Relaxed structures: Y3SbO7

In Y3SbO7, one Y atom in 12 (8-fold site) was replaced by Sc or Hf. All runs used one cell of 44 atoms, in which the atoms and the lattice relaxed.

Sc substituting for Y (8-fold site) in Y3SbO7 (Cmcm), 1 in 12, relaxed in HSE06:
{"group": "C2", "cell": {"a": 18.074, "b": 7.445, "c": 10.448, "beta": 125.16}, "sites": [["O", "4c", 0.0132, 0.0419, 0.6325], ["O", "4c", 0.0144, 0.558, 0.1386], ["O", "4c", 0.0161, 0.9488, 0.1398], ["O", "4c", 0.0181, 0.4203, 0.6513], ["O", "4c", 0.1174, 0.756, 0.4933], ["O", "4c", 0.1183, 0.7496, 0.7538], ["O", "4c", 0.1252, 0.2475, 0.5574], ["O", "4c", 0.1252, 0.7539, 0.0565], ["O", "4c", 0.1259, 0.2537, 0.2649], ["O", "4c", 0.1262, 0.2482, 0.9967], ["O", "4c", 0.2323, 0.5661, 0.362], ["O", "4c", 0.2342, 0.0548, 0.8567], ["O", "4c", 0.2353, 0.4472, 0.8605], ["O", "4c", 0.2376, 0.9536, 0.3589], ["Sb", "2a", 0, 0.753, 0], ["Sb", "2b", 0, 0.2465, 0.5], ["Sb", "4c", 0.25, 0.2516, 0.7498], ["Sc", "2b", 0, 0.8012, 0.5], ["Y", "2a", 0, 0.2496, 0], ["Y", "4c", 0.121, 0.4876, 0.3895], ["Y", "4c", 0.124, 0.9836, 0.8882], ["Y", "4c", 0.1245, 0.5158, 0.8899], ["Y", "4c", 0.1273, 0.018, 0.3919], ["Y", "4c", 0.2478, 0.7414, 0.749]]}

Sc substituting for Y (8-fold site) in Y3SbO7 (Cmcm), 1 in 12, relaxed in PBEsol:
{"group": "C2", "cell": {"a": 18.071, "b": 7.415, "c": 10.431, "beta": 125.1}, "sites": [["O", "4c", 0.0132, 0.5386, 0.1332], ["O", "4c", 0.0146, 0.0531, 0.639], ["O", "4c", 0.0162, 0.4497, 0.6405], ["O", "4c", 0.0182, 0.922, 0.1519], ["O", "4c", 0.1175, 0.2543, 0.9931], ["O", "4c", 0.1182, 0.2486, 0.2529], ["O", "4c", 0.1252, 0.2519, 0.5529], ["O", "4c", 0.1252, 0.7467, 0.054], ["O", "4c", 0.1259, 0.7523, 0.7642], ["O", "4c", 0.1262, 0.7477, 0.4967], ["O", "4c", 0.2325, 0.0598, 0.8616], ["O", "4c", 0.234, 0.5505, 0.3571], ["O", "4c", 0.2354, 0.9488, 0.361], ["O", "4c", 0.2373, 0.4537, 0.8599], ["Sb", "2a", 0, 0.7455, 0], ["Sb", "2b", 0, 0.2514, 0.5], ["Sb", "4c", 0.25, 0.7503, 0.2497], ["Sc", "2a", 0, 0.2975, 0], ["Y", "2b", 0, 0.7505, 0.5], ["Y", "4c", 0.1212, 0.9859, 0.8904], ["Y", "4c", 0.1238, 0.4824, 0.3888], ["Y", "4c", 0.1247, 0.0153, 0.3904], ["Y", "4c", 0.127, 0.5167, 0.892], ["Y", "4c", 0.2481, 0.2435, 0.2488]]}

Sc substituting for Y (8-fold site) in Y3SbO7 (Cmcm), 1 in 12, relaxed in r2SCAN:
{"group": "C2", "cell": {"a": 18.121, "b": 7.452, "c": 10.471, "beta": 125.15}, "sites": [["O", "4c", 0.0134, 0.5407, 0.1329], ["O", "4c", 0.0147, 0.0556, 0.6387], ["O", "4c", 0.0162, 0.4475, 0.64], ["O", "4c", 0.0181, 0.9201, 0.1511], ["O", "4c", 0.1173, 0.2545, 0.9931], ["O", "4c", 0.118, 0.2486, 0.2531], ["O", "4c", 0.1252, 0.252, 0.5559], ["O", "4c", 0.1252, 0.7463, 0.057], ["O", "4c", 0.1259, 0.7525, 0.7647], ["O", "4c", 0.1262, 0.7476, 0.4967], ["O", "4c", 0.2325, 0.062, 0.8612], ["O", "4c", 0.2341, 0.5524, 0.3566], ["O", "4c", 0.2352, 0.946, 0.3606], ["O", "4c", 0.2372, 0.4515, 0.8592], ["Sb", "2a", 0, 0.7453, 0], ["Sb", "2b", 0, 0.2514, 0.5], ["Sb", "4c", 0.25, 0.7501, 0.2498], ["Sc", "2a", 0, 0.2987, 0], ["Y", "2b", 0, 0.7503, 0.5], ["Y", "4c", 0.1212, 0.9862, 0.8903], ["Y", "4c", 0.124, 0.4824, 0.3888], ["Y", "4c", 0.1245, 0.015, 0.3898], ["Y", "4c", 0.127, 0.5166, 0.8917], ["Y", "4c", 0.248, 0.2439, 0.2488]]}

Sc substituting for Y (8-fold site) in Y3SbO7 (Cmcm), 1 in 12, relaxed in r2SCAN+rVV10:
{"group": "C2", "cell": {"a": 18.084, "b": 7.424, "c": 10.446, "beta": 125.15}, "sites": [["O", "4c", 0.0135, 0.0421, 0.6333], ["O", "4c", 0.0149, 0.5562, 0.1389], ["O", "4c", 0.0161, 0.9492, 0.14], ["O", "4c", 0.018, 0.4229, 0.6507], ["O", "4c", 0.1174, 0.7556, 0.4928], ["O", "4c", 0.1178, 0.75, 0.7524], ["O", "4c", 0.1252, 0.753, 0.0556], ["O", "4c", 0.1252, 0.2476, 0.5567], ["O", "4c", 0.1259, 0.2537, 0.2644], ["O", "4c", 0.1262, 0.2493, 0.9965], ["O", "4c", 0.2326, 0.5614, 0.3607], ["O", "4c", 0.234, 0.0528, 0.8566], ["O", "4c", 0.2352, 0.4474, 0.8606], ["O", "4c", 0.237, 0.9524, 0.3594], ["Sb", "2a", 0, 0.7525, 0], ["Sb", "2b", 0, 0.2467, 0.5], ["Sb", "4c", 0.25, 0.7513, 0.2502], ["Sc", "2b", 0, 0.7982, 0.5], ["Y", "2a", 0, 0.2522, 0], ["Y", "4c", 0.1214, 0.4874, 0.3908], ["Y", "4c", 0.1239, 0.9839, 0.8891], ["Y", "4c", 0.1245, 0.5166, 0.8898], ["Y", "4c", 0.1268, 0.0178, 0.3917], ["Y", "4c", 0.2481, 0.7474, 0.7487]]}

Hf substituting for Y (8-fold site) in Y3SbO7 (Cmcm), 1 in 12, spin-polarized, relaxed in HSE06:
{"group": "C2", "cell": {"a": 18.074, "b": 7.486, "c": 10.486, "beta": 125.07}, "sites": [["Hf", "2a", 0, 0.3049, 0], ["O", "4c", 0.0111, 0.0394, 0.3847], ["O", "4c", 0.0129, 0.5396, 0.8971], ["O", "4c", 0.0133, 0.4701, 0.3855], ["O", "4c", 0.0187, 0.9173, 0.8853], ["O", "4c", 0.1084, 0.2474, 0.9764], ["O", "4c", 0.1127, 0.2574, 0.2363], ["O", "4c", 0.1244, 0.7465, 0.1934], ["O", "4c", 0.1297, 0.2537, 0.7094], ["O", "4c", 0.1302, 0.7468, 0.7601], ["O", "4c", 0.1331, 0.7554, 0.4953], ["O", "4c", 0.2303, 0.5498, 0.1114], ["O", "4c", 0.2303, 0.078, 0.5969], ["O", "4c", 0.2323, 0.9518, 0.1081], ["O", "4c", 0.2382, 0.4552, 0.6192], ["Sb", "2a", 0, 0.7485, 0], ["Sb", "2b", 0, 0.2522, 0.5], ["Sb", "4c", 0.2489, 0.7518, 0.2474], ["Y", "2b", 0, 0.7483, 0.5], ["Y", "4c", 0.1201, 0.9857, 0.3546], ["Y", "4c", 0.1233, 0.4837, 0.8573], ["Y", "4c", 0.1244, 0.0139, 0.856], ["Y", "4c", 0.1287, 0.5212, 0.3678], ["Y", "4c", 0.2481, 0.2331, 0.2467]]}

Hf substituting for Y (8-fold site) in Y3SbO7 (Cmcm), 1 in 12, spin-polarized, relaxed in PBEsol:
{"group": "C2", "cell": {"a": 18.075, "b": 7.453, "c": 10.469, "beta": 125.04}, "sites": [["Hf", "2a", 0, 0.3024, 0], ["O", "4c", 0.011, 0.0373, 0.3846], ["O", "4c", 0.0129, 0.5376, 0.8962], ["O", "4c", 0.0133, 0.4707, 0.3857], ["O", "4c", 0.0189, 0.9208, 0.8851], ["O", "4c", 0.1085, 0.2473, 0.9767], ["O", "4c", 0.1127, 0.2567, 0.2368], ["O", "4c", 0.1244, 0.7471, 0.1972], ["O", "4c", 0.1291, 0.2535, 0.7108], ["O", "4c", 0.13, 0.7473, 0.7601], ["O", "4c", 0.1324, 0.7552, 0.4954], ["O", "4c", 0.2305, 0.5462, 0.1114], ["O", "4c", 0.2306, 0.0729, 0.5972], ["O", "4c", 0.2328, 0.9551, 0.1084], ["O", "4c", 0.238, 0.457, 0.6175], ["Sb", "2a", 0, 0.749, 0], ["Sb", "2b", 0, 0.2527, 0.5], ["Sb", "4c", 0.2491, 0.7518, 0.2479], ["Y", "2b", 0, 0.7501, 0.5], ["Y", "4c", 0.1201, 0.9854, 0.3538], ["Y", "4c", 0.1235, 0.4838, 0.8573], ["Y", "4c", 0.1249, 0.0145, 0.8562], ["Y", "4c", 0.1284, 0.5209, 0.3669], ["Y", "4c", 0.2485, 0.2364, 0.2476]]}

Hf substituting for Y (8-fold site) in Y3SbO7 (Cmcm), 1 in 12, spin-polarized, relaxed in r2SCAN:
{"group": "C2", "cell": {"a": 18.121, "b": 7.489, "c": 10.51, "beta": 125.06}, "sites": [["Hf", "2a", 0, 0.3044, 0], ["O", "4c", 0.0112, 0.0389, 0.3848], ["O", "4c", 0.013, 0.5393, 0.897], ["O", "4c", 0.0132, 0.4703, 0.3855], ["O", "4c", 0.0188, 0.9181, 0.8855], ["O", "4c", 0.1081, 0.2475, 0.9764], ["O", "4c", 0.1124, 0.2572, 0.2361], ["O", "4c", 0.1244, 0.7467, 0.194], ["O", "4c", 0.1296, 0.2534, 0.7095], ["O", "4c", 0.1302, 0.7473, 0.7601], ["O", "4c", 0.1328, 0.7554, 0.4951], ["O", "4c", 0.2303, 0.5483, 0.1116], ["O", "4c", 0.2305, 0.0751, 0.5979], ["O", "4c", 0.2323, 0.9522, 0.1081], ["O", "4c", 0.2379, 0.4548, 0.6182], ["Sb", "2a", 0, 0.7486, 0], ["Sb", "2b", 0, 0.2524, 0.5], ["Sb", "4c", 0.2489, 0.7517, 0.2476], ["Y", "2b", 0, 0.7494, 0.5], ["Y", "4c", 0.1202, 0.9858, 0.3539], ["Y", "4c", 0.1235, 0.4838, 0.8573], ["Y", "4c", 0.1246, 0.0143, 0.8562], ["Y", "4c", 0.1284, 0.5209, 0.3672], ["Y", "4c", 0.2482, 0.2365, 0.2472]]}

Hf substituting for Y (8-fold site) in Y3SbO7 (Cmcm), 1 in 12, spin-polarized, relaxed in r2SCAN+rVV10:
{"group": "C2", "cell": {"a": 18.082, "b": 7.461, "c": 10.486, "beta": 125.04}, "sites": [["Hf", "2b", 0, 0.8025, 0.5], ["O", "4c", 0.0113, 0.538, 0.885], ["O", "4c", 0.0131, 0.9696, 0.8855], ["O", "4c", 0.0131, 0.0387, 0.3968], ["O", "4c", 0.0188, 0.4192, 0.3858], ["O", "4c", 0.1084, 0.7469, 0.4771], ["O", "4c", 0.1124, 0.7563, 0.7364], ["O", "4c", 0.1244, 0.2461, 0.6942], ["O", "4c", 0.1295, 0.7525, 0.2094], ["O", "4c", 0.1302, 0.2471, 0.2603], ["O", "4c", 0.1326, 0.2548, 0.9952], ["O", "4c", 0.2303, 0.0467, 0.6118], ["O", "4c", 0.2306, 0.5726, 0.0986], ["O", "4c", 0.2323, 0.4519, 0.6082], ["O", "4c", 0.2378, 0.9541, 0.1177], ["Sb", "2a", 0, 0.7516, 0], ["Sb", "2b", 0, 0.2482, 0.5], ["Sb", "4c", 0.249, 0.2511, 0.7477], ["Y", "2a", 0, 0.2496, 0], ["Y", "4c", 0.1203, 0.4851, 0.8536], ["Y", "4c", 0.1236, 0.9834, 0.3572], ["Y", "4c", 0.1247, 0.514, 0.3564], ["Y", "4c", 0.1283, 0.0201, 0.8669], ["Y", "4c", 0.2482, 0.7384, 0.7473]]}
